Relaxed structures: Sn3Ge2

Films of Sn3Ge2 with (100) faces were cut to different thicknesses. Each has the bulk's composition, and bare surfaces. The in-plane lattice was held at the bulk's, and all atoms relaxed.

Sn3Ge2 (P4/mbm), relaxed in PBE (GPAW):
{"group": "P4/mbm", "cell": {"a": 8.078, "c": 3.751}, "sites": [["Ge", "4g", 0.1407, 0.3593, 0], ["Sn", "2a", 0, 0, 0], ["Sn", "4h", 0.1525, 0.6525, 0.5]]}

The (100) surface of Sn3Ge2 (P4/mbm), 4.0 Å film, relaxed in PBE (GPAW):
5
Lattice="8.0862 0 0 0 3.7425 0 0 0 15.4897" pbc="T T F"
Ge 0.724 0 6.512
Sn 6.546 1.871 6.883
Sn 4.043 0 7.745
Sn 1.54 1.871 8.607
Ge 7.363 0 8.978

The (100) surface of Sn3Ge2 (P4/mbm), 4.0 Å film, relaxed in r2SCAN (VASP):
5
Lattice="7.9723 0 0 0 3.7635 0 0 0 15.4897" pbc="T T F"
Ge 0.718 0 6.546
Sn 6.501 1.882 6.884
Sn 3.986 0 7.745
Sn 1.472 1.882 8.605
Ge 7.254 0 8.944

The (100) surface of Sn3Ge2 (P4/mbm), 8.0 Å film, relaxed in PBE (GPAW):
10
Lattice="8.0862 0 0 0 3.7425 0 0 0 19.5004" pbc="T T F"
Ge 0.65 0 6.425
Sn 6.555 1.871 6.507
Sn 4.324 0 8.089
Sn 1.46 1.871 8.504
Ge 7.227 0 8.726
Ge 3.184 0 10.774
Sn 5.503 1.871 10.996
Sn 0.281 0 11.412
Sn 2.512 1.871 12.993
Ge 4.693 0 13.076

The (100) surface of Sn3Ge2 (P4/mbm), 8.0 Å film, relaxed in r2SCAN (VASP):
10
Lattice="7.9723 0 0 0 3.7635 0 0 0 19.5004" pbc="T T F"
Ge 0.508 0 6.276
Sn 6.348 1.882 6.551
Sn 4.329 0 8.227
Sn 1.513 1.882 8.176
Ge 7.234 0 8.664
Ge 3.248 0 10.836
Sn 0.342 0 11.273
Sn 5.499 1.882 11.325
Sn 2.362 1.882 12.95
Ge 4.494 0 13.225

The (100) surface of Sn3Ge2 (P4/mbm), 12.0 Å film, relaxed in PBE (GPAW):
15
Lattice="8.0862 0 0 0 3.7425 0 0 0 23.5111" pbc="T T F"
Sn 6.557 1.871 6.629
Ge 0.783 0 6.675
Sn 3.947 0 7.874
Ge 7.073 0 8.816
Sn 1.3 1.871 8.865
Sn 5.199 1.871 10.505
Ge 2.876 0 10.654
Sn 0 0 11.756
Ge 5.21 0 12.857
Sn 2.887 1.871 13.006
Sn 6.786 1.871 14.646
Ge 1.013 0 14.695
Sn 4.139 0 15.637
Ge 7.304 0 16.836
Sn 1.529 1.871 16.882

The (100) surface of Sn3Ge2 (P4/mbm), 12.0 Å film, relaxed in r2SCAN (VASP):
15
Lattice="7.9723 0 0 0 3.7635 0 0 0 23.5111" pbc="T T F"
Ge 0.755 0 6.738
Sn 6.43 1.882 6.752
Sn 3.636 0 7.786
Ge 6.907 0 8.876
Sn 1.159 1.882 8.93
Ge 2.879 0 10.569
Sn 5.128 1.882 10.633
Sn 0 0 11.756
Ge 5.093 0 12.942
Sn 2.844 1.882 12.878
Ge 1.065 0 14.635
Sn 6.813 1.882 14.581
Sn 4.337 0 15.725
Ge 7.217 0 16.774
Sn 1.542 1.882 16.759
